Relaxed structures: MoWIr4Ga2

In MoWIr4Ga2, every Ga atom was replaced by Al, Si, Cd or In. Each began in the structure of MoWIr4Ga2, and the atoms and the lattice relaxed within its symmetry.

MoWIr4Ga2 (P4/mmm), relaxed in r2SCAN (VASP):
{"group": "P4/mmm", "cell": {"a": 4.011, "c": 7.139}, "sites": [["Ga", "1b", 0, 0, 0.5], ["Ga", "1d", 0.5, 0.5, 0.5], ["Ir", "4i", 0, 0.5, 0.2618], ["Mo", "1c", 0.5, 0.5, 0], ["W", "1a", 0, 0, 0]]}

MoWIr4Ga2 (P4/mmm), relaxed in PBEsol (VASP):
{"group": "P4/mmm", "cell": {"a": 3.985, "c": 7.159}, "sites": [["Ga", "1b", 0, 0, 0.5], ["Ga", "1d", 0.5, 0.5, 0.5], ["Ir", "4i", 0, 0.5, 0.2587], ["Mo", "1c", 0.5, 0.5, 0], ["W", "1a", 0, 0, 0]]}

MoWIr4Al2 (P4/mmm), relaxed in PBEsol (VASP):
{"group": "P4/mmm", "cell": {"a": 3.998, "c": 7.018}, "sites": [["Al", "1b", 0, 0, 0.5], ["Al", "1d", 0.5, 0.5, 0.5], ["Ir", "4i", 0, 0.5, 0.266], ["Mo", "1c", 0.5, 0.5, 0], ["W", "1a", 0, 0, 0]]}

MoWIr4Si2 (P4/mmm), relaxed in PBEsol (VASP):
{"group": "P4/mmm", "cell": {"a": 3.959, "c": 7.013}, "sites": [["Ir", "4i", 0, 0.5, 0.2858], ["Mo", "1c", 0.5, 0.5, 0], ["Si", "1b", 0, 0, 0.5], ["Si", "1d", 0.5, 0.5, 0.5], ["W", "1a", 0, 0, 0]]}

MoWIr4Cd2 (P4/mmm), relaxed in PBEsol (VASP):
{"group": "P4/mmm", "cell": {"a": 4.009, "c": 7.721}, "sites": [["Cd", "1b", 0, 0, 0.5], ["Cd", "1d", 0.5, 0.5, 0.5], ["Ir", "4i", 0, 0.5, 0.2295], ["Mo", "1c", 0.5, 0.5, 0], ["W", "1a", 0, 0, 0]]}

MoWIr4In2 (P4/mmm), relaxed in PBEsol (VASP):
{"group": "P4/mmm", "cell": {"a": 4.038, "c": 7.66}, "sites": [["In", "1b", 0, 0, 0.5], ["In", "1d", 0.5, 0.5, 0.5], ["Ir", "4i", 0, 0.5, 0.2336], ["Mo", "1c", 0.5, 0.5, 0], ["W", "1a", 0, 0, 0]]}

MoWIr4Al2 (P4/mmm), held on the lattice of MoWIr4Ga2, relaxed in r2SCAN (VASP):
{"group": "P4/mmm", "cell": {"a": 4.012, "c": 7.139}, "sites": [["Al", "1b", 0, 0, 0.5], ["Al", "1d", 0.5, 0.5, 0.5], ["Ir", "4i", 0, 0.5, 0.2667], ["Mo", "1c", 0.5, 0.5, 0], ["W", "1a", 0, 0, 0]]}

MoWIr4Al2 (P4/mmm), held on the lattice of MoWIr4Ga2, relaxed in PBEsol (VASP):
{"group": "P4/mmm", "cell": {"a": 3.985, "c": 7.159}, "sites": [["Al", "1b", 0, 0, 0.5], ["Al", "1d", 0.5, 0.5, 0.5], ["Ir", "4i", 0, 0.5, 0.2637], ["Mo", "1c", 0.5, 0.5, 0], ["W", "1a", 0, 0, 0]]}
